Relaxed structures: TaNbCo6

Biaxial strain was applied to TaNbCo6 in the (100) plane. Positive strain is tensile. The atoms and the rest of the lattice relaxed, so that the only stress is the imposed one.

TaNbCo6 (P4/mmm), -2.4% biaxial strain in the (100) plane, relaxed in PBE (VASP):
{"group": "Pmmm", "cell": {"a": 3.544, "b": 3.715, "c": 7.088}, "sites": [["Co", "1f", 0.5, 0.5, 0], ["Co", "1h", 0.5, 0.5, 0.5], ["Co", "2r", 0, 0.5, 0.2497], ["Co", "2s", 0.5, 0, 0.2494], ["Nb", "1a", 0, 0, 0], ["Ta", "1c", 0, 0, 0.5]]}

TaNbCo6 (P4/mmm), -2.4% biaxial strain in the (100) plane, relaxed in LDA (SIESTA):
{"group": "Pmmm", "cell": {"a": 3.468, "b": 3.644, "c": 6.936}, "sites": [["Co", "1f", 0.5, 0.5, 0], ["Co", "1h", 0.5, 0.5, 0.5], ["Co", "2r", 0, 0.5, 0.2501], ["Co", "2s", 0.5, 0, 0.2499], ["Nb", "1a", 0, 0, 0], ["Ta", "1c", 0, 0, 0.5]]}

TaNbCo6 (P4/mmm), -1.2% biaxial strain in the (100) plane, relaxed in PBE (VASP):
{"group": "Pmmm", "cell": {"a": 3.588, "b": 3.672, "c": 7.175}, "sites": [["Co", "1f", 0.5, 0.5, 0], ["Co", "1h", 0.5, 0.5, 0.5], ["Co", "2r", 0, 0.5, 0.2497], ["Co", "2s", 0.5, 0, 0.2495], ["Nb", "1a", 0, 0, 0], ["Ta", "1c", 0, 0, 0.5]]}

TaNbCo6 (P4/mmm), -1.2% biaxial strain in the (100) plane, relaxed in LDA (SIESTA):
{"group": "Pmmm", "cell": {"a": 3.51, "b": 3.597, "c": 7.021}, "sites": [["Co", "1f", 0.5, 0.5, 0], ["Co", "1h", 0.5, 0.5, 0.5], ["Co", "2r", 0, 0.5, 0.2501], ["Co", "2s", 0.5, 0, 0.25], ["Nb", "1a", 0, 0, 0], ["Ta", "1c", 0, 0, 0.5]]}

TaNbCo6 (P4/mmm), +1.2% biaxial strain in the (100) plane, relaxed in PBE (VASP):
{"group": "Pmmm", "cell": {"a": 3.591, "b": 3.675, "c": 7.35}, "sites": [["Co", "1f", 0.5, 0.5, 0], ["Co", "1h", 0.5, 0.5, 0.5], ["Co", "2r", 0, 0.5, 0.2498], ["Co", "2s", 0.5, 0, 0.2497], ["Nb", "1a", 0, 0, 0], ["Ta", "1c", 0, 0, 0.5]]}

TaNbCo6 (P4/mmm), +1.2% biaxial strain in the (100) plane, relaxed in LDA (SIESTA):
{"group": "Pmmm", "cell": {"a": 3.508, "b": 3.596, "c": 7.192}, "sites": [["Co", "1f", 0.5, 0.5, 0], ["Co", "1h", 0.5, 0.5, 0.5], ["Co", "2r", 0, 0.5, 0.2502], ["Co", "2s", 0.5, 0, 0.25], ["Nb", "1a", 0, 0, 0], ["Ta", "1c", 0, 0, 0.5]]}

TaNbCo6 (P4/mmm), +2.4% biaxial strain in the (100) plane, relaxed in PBE (VASP):
{"group": "Pmmm", "cell": {"a": 3.549, "b": 3.719, "c": 7.437}, "sites": [["Co", "1f", 0.5, 0.5, 0], ["Co", "1h", 0.5, 0.5, 0.5], ["Co", "2r", 0, 0.5, 0.25], ["Co", "2s", 0.5, 0, 0.2497], ["Nb", "1a", 0, 0, 0], ["Ta", "1c", 0, 0, 0.5]]}

TaNbCo6 (P4/mmm), +2.4% biaxial strain in the (100) plane, relaxed in r2SCAN (VASP):
{"group": "Pmmm", "cell": {"a": 3.524, "b": 3.688, "c": 7.376}, "sites": [["Co", "1f", 0.5, 0.5, 0], ["Co", "1h", 0.5, 0.5, 0.5], ["Co", "2r", 0, 0.5, 0.2501], ["Co", "2s", 0.5, 0, 0.2498], ["Nb", "1a", 0, 0, 0], ["Ta", "1c", 0, 0, 0.5]]}

TaNbCo6 (P4/mmm), +2.4% biaxial strain in the (100) plane, relaxed in LDA (SIESTA):
{"group": "Pmmm", "cell": {"a": 3.462, "b": 3.638, "c": 7.277}, "sites": [["Co", "1f", 0.5, 0.5, 0], ["Co", "1h", 0.5, 0.5, 0.5], ["Co", "2r", 0, 0.5, 0.2503], ["Co", "2s", 0.5, 0, 0.25], ["Nb", "1a", 0, 0, 0], ["Ta", "1c", 0, 0, 0.5]]}

TaNbCo6 (P4/mmm), +2.4% biaxial strain in the (100) plane, other dimensions held, relaxed in PBE (VASP):
{"group": "Pmmm", "cell": {"a": 3.631, "b": 3.719, "c": 7.437}, "sites": [["Co", "1f", 0.5, 0.5, 0], ["Co", "1h", 0.5, 0.5, 0.5], ["Co", "2r", 0, 0.5, 0.25], ["Co", "2s", 0.5, 0, 0.2499], ["Nb", "1a", 0, 0, 0], ["Ta", "1c", 0, 0, 0.5]]}

TaNbCo6 (P4/mmm), +2.4% biaxial strain in the (100) plane, other dimensions held, relaxed in LDA (SIESTA):
{"group": "Pmmm", "cell": {"a": 3.553, "b": 3.638, "c": 7.277}, "sites": [["Co", "1f", 0.5, 0.5, 0], ["Co", "1h", 0.5, 0.5, 0.5], ["Co", "2r", 0, 0.5, 0.2503], ["Co", "2s", 0.5, 0, 0.2502], ["Nb", "1a", 0, 0, 0], ["Ta", "1c", 0, 0, 0.5]]}
